Relaxed structures: In4GaSb5

Films of In4GaSb5 with (100) faces were cut to different thicknesses. Each has the bulk's composition, and bare surfaces. Indices refer to the conventional cell of the ordered crystal (Imm2). On the cubic axes of the simpler crystal in which Ga and In aren't told apart, (100) is of the type {110}. The in-plane lattice was held at the bulk's, and all atoms relaxed.

The (100) surface of In4GaSb5 (Imm2), 4.6 Å film, relaxed in PBEsol (GPAW):
20
Lattice="6.4001 0 0 0 22.698 0 0 0 15.2829" pbc="T T F"
Sb 1.884 4.589 6.118
Sb 1.884 18.109 6.118
Sb 1.69 0 6.168
Sb 1.887 9.204 6.264
Sb 1.887 13.494 6.264
In 2.935 2.258 7.269
In 2.935 20.44 7.269
In 2.979 6.86 7.362
Ga 2.942 11.349 7.386
In 2.979 15.838 7.362
Ga 6.142 0 7.897
In 6.179 4.489 7.921
In 6.179 18.209 7.921
In 6.135 9.091 8.013
In 6.135 13.607 8.013
Sb 5.087 2.145 9.019
Sb 5.087 20.553 9.019
Sb 4.89 11.349 9.115
Sb 5.084 6.76 9.165
Sb 5.084 15.938 9.165

The (100) surface of In4GaSb5 (Imm2), 6.8 Å film, relaxed in PBEsol (GPAW):
30
Lattice="6.4001 0 0 0 22.698 0 0 0 17.5658" pbc="T T F"
Sb 1.562 4.575 6.182
Sb 1.611 9.22 6.233
Sb 1.611 13.478 6.233
Sb 1.562 18.123 6.182
Sb 1.385 0 6.343
In 2.976 6.872 6.945
In 2.976 15.827 6.945
In 2.933 2.263 6.964
Ga 2.937 11.349 7.027
In 2.933 20.435 6.964
Ga 0.289 0 8.783
Sb 5.088 2.179 8.783
In 0.379 4.488 8.783
Sb 5.106 6.804 8.783
In 0.335 9.145 8.783
Sb 4.921 11.349 8.783
In 0.335 13.553 8.783
Sb 5.106 15.894 8.783
In 0.379 18.21 8.783
Sb 5.088 20.519 8.783
Ga 2.937 11.349 10.538
In 2.933 2.263 10.602
In 2.976 6.872 10.621
In 2.976 15.827 10.621
In 2.933 20.435 10.602
Sb 1.385 0 11.223
Sb 1.611 9.22 11.332
Sb 1.611 13.478 11.332
Sb 1.562 4.575 11.384
Sb 1.562 18.123 11.384

The (100) surface of In4GaSb5 (Imm2), 9.1 Å film, relaxed in PBEsol (GPAW):
40
Lattice="6.4001 0 0 0 22.698 0 0 0 19.8487" pbc="T T F"
Sb 1.595 4.576 6.118
Sb 1.595 18.122 6.118
Sb 1.622 9.236 6.227
Sb 1.622 13.463 6.227
Sb 1.402 0 6.288
In 2.866 2.265 7.066
In 2.884 6.875 7.083
In 2.884 15.823 7.083
In 2.866 20.433 7.066
Ga 2.87 11.349 7.182
Ga 0.155 0 8.632
In 0.216 4.494 8.587
In 0.216 18.204 8.587
In 0.176 9.136 8.659
In 0.176 13.562 8.659
Sb 5.012 2.172 8.848
Sb 5.012 20.526 8.848
Sb 5.004 6.799 8.892
Sb 5.004 15.899 8.892
Sb 4.822 11.349 8.954
Sb 1.622 0 10.895
Sb 1.804 4.55 10.957
Sb 1.812 9.177 11.001
Sb 1.812 13.521 11.001
Sb 1.804 18.148 10.957
In 3.376 2.213 11.19
Ga 3.355 11.349 11.217
In 3.376 20.485 11.19
In 3.416 6.855 11.262
In 3.416 15.843 11.262
Ga 6.07 0 12.667
In 6.084 4.474 12.766
In 6.066 9.084 12.782
In 6.066 13.614 12.782
In 6.084 18.224 12.766
Sb 4.822 2.114 13.621
Sb 4.602 11.349 13.561
Sb 4.822 20.585 13.621
Sb 4.795 6.773 13.73
Sb 4.795 15.925 13.73
